Tetragonal Ta2AlO6 from first principles

The starting structure is a calculated one from the Alexandria database (agm005648564).

Method
Our DFT code relaxed the cell in r2SCAN, with our DFT code's soft PAW datasets, plane waves to 500 eV, Gaussian smearing of 0.02 eV. A copy was also relaxed with PBEsol (our DFT code) and the machine-learned potential MACE-MPA-0.

Computing times, on virtual CPUs of a shared AMD EPYC server
Method | k-points | One run
r2SCAN (our DFT code) | 4×4×2 | 34 s on 1 CPU
r2SCAN (VASP) | 4×4×2 | not given
PBEsol (our DFT code) | 4×4×2 | 24 s on 1 CPU
TASK (VASP) | 4×4×2 | not given
r2SCAN+rVV10 (our DFT code) | 4×4×2 | 19 s on 1 CPU
HSE03 (VASP) | 3×3×1 | not given
HSE06 (our DFT code) | 3×3×1 | 25 s on 1 CPU
MACE-MPA-0 | n/a | under 1 s on 1 CPU
One run is the wall time to compute the 18-atom cell from scratch, at fixed geometry with those k-points, plus any analysis of its bands, orbitals and charges, which differs between methods.

Properties
Property | Method and value
Formation energy (eV/atom) | r2SCAN gives −3.050, PBEsol gives −2.861, MACE-MPA-0 gives −2.987
Volume per atom (Å³) | r2SCAN gives 10.69, PBEsol gives 10.68, MACE-MPA-0 gives 10.95
Bulk modulus (GPa) | MACE-MPA-0 gives 236
Highest TO phonon at Γ (cm⁻¹) | PBEsol gives 766, MACE-MPA-0 gives 723

It has no band gap in r2SCAN.

Stability
At 0 K, PBEsol finds it unstable, with imaginary vibration at the zone centre (down to 57i cm⁻¹).

Structure
The crystal is tetragonal (P42/mnm). Its primitive cell in extended XYZ format, in Å:
18
Lattice="4.6325 0 0 0 4.6325 0 0 0 8.9677" pbc="T T T"
O 1.327 1.327 0
O 3.306 3.306 0
O 0.99 3.643 4.484
O 3.643 0.99 4.484
O 1.414 1.414 3.046
O 3.219 3.219 5.922
O 0.903 3.73 7.53
O 3.73 0.903 1.438
O 3.219 3.219 3.046
O 1.414 1.414 5.922
O 3.73 0.903 7.53
O 0.903 3.73 1.438
Al 0 0 0
Al 2.316 2.316 4.484
Ta 0 0 3.035
Ta 0 0 5.933
Ta 2.316 2.316 7.519
Ta 2.316 2.316 1.449

Ta has 6 O at 2.00 to 2.04 Å; Al has 6 O at 1.88 to 1.92 Å.